Relaxed structures: Zr2InC

In Zr2InC, one In atom in 8 was replaced by Al or Zn. All runs used one cell of 32 atoms, in which the atoms and the lattice relaxed.

Al substituting for In in Zr2InC (P63/mmc), 1 in 8, relaxed in PBEsol (VASP):
{"group": "P-6m2", "cell": {"a": 6.652, "c": 14.88}, "sites": [["Al", "1a", 0, 0, 0], ["C", "2i", "2/3", "1/3", 0.2484], ["C", "6n", 0.1666, 0.3331, 0.2493], ["In", "1d", "1/3", "2/3", 0.5], ["In", "3j", 0.0003, 0.5001, 0], ["In", "3k", 0.3336, 0.1668, 0.5], ["Zr", "2g", 0, 0, 0.3321], ["Zr", "2h", "1/3", "2/3", 0.1666], ["Zr", "6n", 0.3316, 0.1658, 0.1657], ["Zr", "6n", 0.5003, 0.0005, 0.3317]]}

Zn substituting for In in Zr2InC (P63/mmc), 1 in 8, relaxed in PBEsol (VASP):
{"group": "P-6m2", "cell": {"a": 6.649, "c": 14.873}, "sites": [["C", "2i", "2/3", "1/3", 0.2474], ["C", "6n", 0.1665, 0.3331, 0.2489], ["In", "1d", "1/3", "2/3", 0.5], ["In", "3j", 0.0031, 0.5016, 0], ["In", "3k", 0.3338, 0.1669, 0.5], ["Zn", "1a", 0, 0, 0], ["Zr", "2g", 0, 0, 0.3321], ["Zr", "2h", "1/3", "2/3", 0.1665], ["Zr", "6n", 0.3304, 0.1652, 0.165], ["Zr", "6n", 0.5003, 0.0006, 0.3314]]}
